Orthorhombic TlBiO3 from first principles

This crystal was derived from TlVO3 (Pbcm) by replacing V by Bi.

Structure relaxed by PBEsol in a DFT program. Also run on that structure: the hybrid HSE06.

Computing times, on virtual CPUs of a shared Intel Xeon (Granite Rapids) server
Method | k-points | One run
PBEsol | 4×2×4 | 1.9 min on 1 CPU
r2SCAN | 4×2×4 | 85 s on 1 CPU
HSE06 | 3×1×2 | 2.9 min on 1 CPU
One run is the wall time to compute the 20-atom cell from scratch, at fixed geometry with those k-points, plus any analysis of its bands, orbitals and charges, which differs between methods.

The cell's proportions changed by 33% as it relaxed. A machine-learned potential finds that this structure, once disturbed, distorts and gains at least 121 meV per atom. The HSE06 k-mesh misses a band edge, which was reached by a step of 0.28 eV along the PBEsol bands. Spin-orbit coupling is left out of the properties listed below, though the crystal holds Bi and Tl.

The crystal is orthorhombic (Pbcm). Its primitive cell in fractional coordinates:
a, b, c = 6.265, 10.504, 5.243 Å; α, β, γ = 90°, 90°, 90°
O 0.6298 0.75 0.5
O 0.3702 0.25 0
O 0.3702 0.25 0.5
O 0.6298 0.75 0
O 0.3765 0.5362 0.75
O 0.3765 0.9638 0.25
O 0.6235 0.4638 0.25
O 0.6235 0.0362 0.75
O 0.1538 0.8398 0.75
O 0.1538 0.6602 0.25
O 0.8462 0.1602 0.25
O 0.8462 0.3398 0.75
Bi 0.5319 0.3695 0.75
Bi 0.5319 0.1305 0.25
Bi 0.4681 0.6305 0.25
Bi 0.4681 0.8695 0.75
Tl 0.0138 0.1212 0.75
Tl 0.0138 0.3788 0.25
Tl 0.9862 0.8788 0.25
Tl 0.9862 0.6212 0.75

Property | Method and value
Band gap (eV) | PBEsol gives 0.00, HSE06 gives 0.81
Formation energy (eV/atom) | PBEsol gives −0.624
Volume per atom (Å³) | PBEsol gives 17.25

It has no band gap in PBEsol. The machine-learned potential SevenNet-l3i5 has no result, as it relaxes the crystal to another structure.

At 0 K, PBEsol finds it unstable, with imaginary vibration at the zone centre (down to 171i cm⁻¹).